Relaxed structures from a DFT study of Si on As's site in BAs (F-43m)

They can include metastable forms and reference structures, such as a clean host or a free molecule. Learned potentials proposed many of the starting structures, and made any amorphous part.

A periodic cell (As26B27Si, charge -1), relaxed in r2SCAN:
54
Lattice="-7.1767 0 7.1767 0 7.1767 7.1767 -7.1767 7.1767 0" pbc="T T T"
B -4.782 2.394 2.395
B -7.177 4.791 2.398
B -9.562 7.175 2.398
As -3.583 3.593 3.584
As -5.969 5.994 3.574
As -8.36 8.382 3.573
B -7.174 2.394 4.796
B -9.566 4.786 4.791
B -4.793 4.788 4.783
B -11.958 7.178 4.796
B -7.177 7.175 4.783
B -9.564 9.56 4.783
As -5.965 3.581 5.986
As -8.368 5.983 5.982
As -3.584 5.981 5.971
As -10.77 8.387 5.986
As -5.978 8.374 5.972
As -8.371 10.768 5.972
B -9.559 2.394 7.178
B -11.958 4.795 7.179
B -7.173 4.778 7.179
B -14.334 7.196 7.202
B -9.573 7.178 7.179
B -4.781 7.177 7.178
B -11.975 9.552 7.203
B -7.174 9.571 7.178
B -9.566 11.962 7.185
As -8.357 3.577 8.381
As -10.774 5.995 8.382
As -5.976 5.977 8.369
Si -13.155 8.374 8.357
As -8.374 8.375 8.369
As -3.582 8.373 8.369
As -10.768 10.759 8.361
As -5.979 10.771 8.369
As -8.364 13.166 8.361
B -11.986 7.208 9.547
B -14.322 9.541 9.548
B -9.566 4.786 9.557
B -7.174 7.178 9.571
B -9.57 9.574 9.575
B -11.955 11.957 9.575
As -8.373 5.979 10.76
As -10.773 8.366 10.751
As -5.978 8.374 10.765
As -13.163 10.755 10.75
As -8.368 10.766 10.765
As -10.764 13.16 10.765
B -9.568 7.188 11.959
B -11.955 9.573 11.959
B -14.341 11.96 11.959
As -8.362 8.362 13.162
As -10.764 10.767 13.159
As -13.168 13.168 13.163

A periodic cell (As63B64Si, charge -1), relaxed in r2SCAN:
128
Lattice="-9.5689 0 9.5689 0 9.5689 9.5689 -9.5689 9.5689 0" pbc="T T T"
B -4.783 2.392 2.392
B -7.177 4.787 2.393
B -9.568 7.185 2.392
B -11.953 9.57 2.392
As -3.585 3.587 3.588
As -5.979 5.984 3.59
As -8.364 8.384 3.579
As -10.752 10.774 3.578
B -7.177 2.392 4.786
B -9.572 4.785 4.785
B -4.785 4.782 4.784
B -11.961 7.178 4.784
B -7.184 7.179 4.783
B -2.392 7.177 4.784
B -14.353 9.566 4.786
B -9.569 9.569 4.78
B -11.958 11.953 4.782
As -5.98 3.587 5.985
As -8.372 5.98 5.98
As -3.589 5.979 5.982
As -10.763 8.375 5.978
As -5.98 8.372 5.977
As -13.157 10.765 5.98
As -8.373 10.765 5.977
As -10.765 13.158 5.976
B -9.569 2.392 7.184
B -11.961 4.785 7.177
B -7.185 4.782 7.179
B -14.354 7.177 7.178
B -9.571 7.176 7.176
B -4.786 7.177 7.179
B -16.747 9.571 7.186
B -11.962 9.567 7.177
B -7.176 9.569 7.175
B -14.355 11.952 7.18
B -9.57 11.962 7.175
B -11.96 14.351 7.179
As -8.364 3.578 8.384
As -10.763 5.977 8.375
As -5.98 5.975 8.373
As -13.161 8.375 8.376
As -8.372 8.371 8.371
As -3.584 8.371 8.373
As -15.56 10.775 8.386
As -10.766 10.765 8.372
As -5.979 10.765 8.372
As -13.162 13.157 8.373
As -8.373 13.158 8.372
As -10.766 15.555 8.372
B -11.955 2.392 9.57
B -14.353 4.785 9.567
B -9.569 4.779 9.569
B -16.747 7.184 9.571
B -11.962 7.176 9.567
B -7.176 7.175 9.569
B -19.115 9.593 9.592
B -14.36 9.57 9.571
B -9.57 9.568 9.569
B -4.783 9.568 9.568
B -16.771 11.938 9.594
B -11.963 11.962 9.569
B -7.177 11.961 9.568
B -14.356 14.351 9.579
B -9.571 14.355 9.568
B -11.959 16.748 9.578
As -10.754 3.578 10.773
As -13.157 5.979 10.765
As -8.372 5.976 10.765
As -15.559 8.383 10.775
As -10.766 8.371 10.766
As -5.979 8.371 10.765
Si -17.941 10.762 10.767
As -13.162 10.766 10.766
As -8.373 10.765 10.766
As -3.586 10.764 10.764
As -15.561 13.145 10.757
As -10.766 13.158 10.765
As -5.98 13.158 10.766
As -13.157 15.55 10.765
As -8.374 15.551 10.765
As -10.754 17.952 10.756
B -16.767 9.592 11.94
B -19.114 11.938 11.937
B -11.959 4.782 11.954
B -14.355 7.178 11.954
B -9.569 7.174 11.962
B -11.964 9.569 11.962
B -7.177 9.568 11.962
B -14.36 11.962 11.963
B -9.57 11.962 11.963
B -16.745 14.348 11.962
B -11.961 14.355 11.965
B -14.352 16.745 11.965
As -15.56 10.758 13.148
As -17.949 13.145 13.147
As -10.765 5.976 13.158
As -13.161 8.371 13.158
As -8.373 8.371 13.159
As -10.766 10.764 13.159
As -5.98 10.764 13.158
As -13.159 13.156 13.156
As -8.373 13.158 13.159
As -15.551 15.546 13.156
As -10.761 15.555 13.154
As -13.152 17.946 13.154
B -16.745 11.962 14.349
B -14.355 9.578 14.352
B -9.57 9.568 14.356
B -11.961 11.964 14.355
B -19.128 14.351 14.351
B -14.352 14.354 14.354
B -16.742 16.746 14.356
As -13.157 10.766 15.55
As -15.551 13.156 15.547
As -17.941 15.549 15.55
As -10.766 8.371 15.555
As -8.373 10.765 15.553
As -10.762 13.155 15.554
As -13.157 15.551 15.55
As -15.553 17.945 15.556
B -11.96 9.577 16.748
B -14.352 11.964 16.746
B -16.742 14.355 16.746
B -19.129 16.748 16.748
As -13.153 13.155 17.945
As -15.553 15.554 17.946
As -10.756 10.757 17.952
As -17.951 17.952 17.953

A periodic cell (As26B27Si, charge -1), relaxed in HSE06:
54
Lattice="-7.1767 0 7.1767 0 7.1767 7.1767 -7.1767 7.1767 0" pbc="T T T"
B -4.782 2.394 2.395
B -7.177 4.791 2.398
B -9.562 7.175 2.398
As -3.583 3.593 3.584
As -5.969 5.994 3.574
As -8.36 8.382 3.573
B -7.174 2.394 4.796
B -9.566 4.786 4.791
B -4.793 4.788 4.783
B -11.958 7.178 4.796
B -7.177 7.175 4.783
B -9.564 9.56 4.783
As -5.965 3.581 5.986
As -8.368 5.983 5.982
As -3.584 5.981 5.971
As -10.77 8.387 5.986
As -5.978 8.374 5.972
As -8.371 10.768 5.972
B -9.559 2.394 7.178
B -11.958 4.795 7.179
B -7.173 4.778 7.179
B -14.334 7.196 7.202
B -9.573 7.178 7.179
B -4.781 7.177 7.178
B -11.975 9.552 7.203
B -7.174 9.571 7.178
B -9.566 11.962 7.185
As -8.357 3.577 8.381
As -10.774 5.995 8.382
As -5.976 5.977 8.369
Si -13.155 8.374 8.357
As -8.374 8.375 8.369
As -3.582 8.373 8.369
As -10.768 10.759 8.361
As -5.979 10.771 8.369
As -8.364 13.166 8.361
B -11.986 7.208 9.547
B -14.322 9.541 9.548
B -9.566 4.786 9.557
B -7.174 7.178 9.571
B -9.57 9.574 9.575
B -11.955 11.957 9.575
As -8.373 5.979 10.76
As -10.773 8.366 10.751
As -5.978 8.374 10.765
As -13.163 10.755 10.75
As -8.368 10.766 10.765
As -10.764 13.16 10.765
B -9.568 7.188 11.959
B -11.955 9.573 11.959
B -14.341 11.96 11.959
As -8.362 8.362 13.162
As -10.764 10.767 13.159
As -13.168 13.168 13.163

A periodic cell (As26B27Si, net moment 1 μB), relaxed in HSE06:
54
Lattice="-7.1767 0 7.1767 0 7.1767 7.1767 -7.1767 7.1767 0" pbc="T T T"
B -4.781 2.395 2.39
B -7.175 4.791 2.392
B -9.562 7.177 2.392
As -3.582 3.593 3.591
As -5.969 5.993 3.582
As -8.36 8.382 3.582
B -7.174 2.395 4.786
B -9.566 4.786 4.785
B -4.79 4.788 4.776
B -11.957 7.178 4.786
B -7.176 7.176 4.778
B -9.563 9.563 4.776
As -5.967 3.582 5.992
As -8.369 5.982 5.987
As -3.585 5.982 5.98
As -10.769 8.384 5.991
As -5.978 8.374 5.98
As -8.37 10.767 5.981
B -9.561 2.394 7.173
B -11.958 4.793 7.173
B -7.174 4.779 7.173
B -2.39 4.786 7.174
B -14.334 7.196 7.184
B -9.572 7.178 7.173
B -4.782 7.178 7.175
B -11.975 9.552 7.184
B -7.174 9.571 7.175
As -8.359 3.579 8.387
As -10.773 5.993 8.387
As -5.978 5.978 8.376
Si -13.155 8.374 8.375
As -8.373 8.374 8.375
As -3.582 8.374 8.375
As -10.771 10.757 8.373
As -5.977 10.771 8.375
As -8.361 13.168 8.373
B -11.984 7.205 9.539
B -14.325 9.544 9.54
B -9.566 4.786 9.551
B -7.174 7.178 9.566
B -9.57 9.572 9.568
B -11.957 11.957 9.568
As -8.373 5.979 10.767
As -10.772 8.366 10.759
As -5.978 8.374 10.771
As -13.164 10.756 10.759
As -8.369 10.767 10.77
As -10.764 13.159 10.77
B -9.569 7.186 11.952
B -11.957 9.572 11.954
B -14.343 11.96 11.953
As -8.363 8.365 13.168
As -10.763 10.766 13.164
As -13.165 13.167 13.168

A periodic cell (As26B27Si, charge -1), relaxed in DD-RSH-CAM:
54
Lattice="-7.1767 0 7.1767 0 7.1767 7.1767 -7.1767 7.1767 0" pbc="T T T"
B -4.782 2.394 2.395
B -7.177 4.791 2.398
B -9.562 7.175 2.398
As -3.583 3.593 3.584
As -5.969 5.994 3.574
As -8.36 8.382 3.573
B -7.174 2.394 4.796
B -9.566 4.786 4.791
B -4.793 4.788 4.783
B -11.958 7.178 4.796
B -7.177 7.175 4.783
B -9.564 9.56 4.783
As -5.965 3.581 5.986
As -8.368 5.983 5.982
As -3.584 5.981 5.971
As -10.77 8.387 5.986
As -5.978 8.374 5.972
As -8.371 10.768 5.972
B -9.559 2.394 7.178
B -11.958 4.795 7.179
B -7.173 4.778 7.179
B -14.334 7.196 7.202
B -9.573 7.178 7.179
B -4.781 7.177 7.178
B -11.975 9.552 7.203
B -7.174 9.571 7.178
B -9.566 11.962 7.185
As -8.357 3.577 8.381
As -10.774 5.995 8.382
As -5.976 5.977 8.369
Si -13.155 8.374 8.357
As -8.374 8.375 8.369
As -3.582 8.373 8.369
As -10.768 10.759 8.361
As -5.979 10.771 8.369
As -8.364 13.166 8.361
B -11.986 7.208 9.547
B -14.322 9.541 9.548
B -9.566 4.786 9.557
B -7.174 7.178 9.571
B -9.57 9.574 9.575
B -11.955 11.957 9.575
As -8.373 5.979 10.76
As -10.773 8.366 10.751
As -5.978 8.374 10.765
As -13.163 10.755 10.75
As -8.368 10.766 10.765
As -10.764 13.16 10.765
B -9.568 7.188 11.959
B -11.955 9.573 11.959
B -14.341 11.96 11.959
As -8.362 8.362 13.162
As -10.764 10.767 13.159
As -13.168 13.168 13.163

A periodic cell (As26B27Si, net moment 1 μB), relaxed in DD-RSH-CAM:
54
Lattice="-7.1767 0 7.1767 0 7.1767 7.1767 -7.1767 7.1767 0" pbc="T T T"
B -4.781 2.395 2.39
B -7.175 4.791 2.392
B -9.562 7.177 2.392
As -3.582 3.593 3.591
As -5.969 5.993 3.582
As -8.36 8.382 3.582
B -7.174 2.395 4.786
B -9.566 4.786 4.785
B -4.79 4.788 4.776
B -11.957 7.178 4.786
B -7.176 7.176 4.778
B -9.563 9.563 4.776
As -5.967 3.582 5.992
As -8.369 5.982 5.987
As -3.585 5.982 5.98
As -10.769 8.384 5.991
As -5.978 8.374 5.98
As -8.37 10.767 5.981
B -9.561 2.394 7.173
B -11.958 4.793 7.173
B -7.174 4.779 7.173
B -2.39 4.786 7.174
B -14.334 7.196 7.184
B -9.572 7.178 7.173
B -4.782 7.178 7.175
B -11.975 9.552 7.184
B -7.174 9.571 7.175
As -8.359 3.579 8.387
As -10.773 5.993 8.387
As -5.978 5.978 8.376
Si -13.155 8.374 8.375
As -8.373 8.374 8.375
As -3.582 8.374 8.375
As -10.771 10.757 8.373
As -5.977 10.771 8.375
As -8.361 13.168 8.373
B -11.984 7.205 9.539
B -14.325 9.544 9.54
B -9.566 4.786 9.551
B -7.174 7.178 9.566
B -9.57 9.572 9.568
B -11.957 11.957 9.568
As -8.373 5.979 10.767
As -10.772 8.366 10.759
As -5.978 8.374 10.771
As -13.164 10.756 10.759
As -8.369 10.767 10.77
As -10.764 13.159 10.77
B -9.569 7.186 11.952
B -11.957 9.572 11.954
B -14.343 11.96 11.953
As -8.363 8.365 13.168
As -10.763 10.766 13.164
As -13.165 13.167 13.168
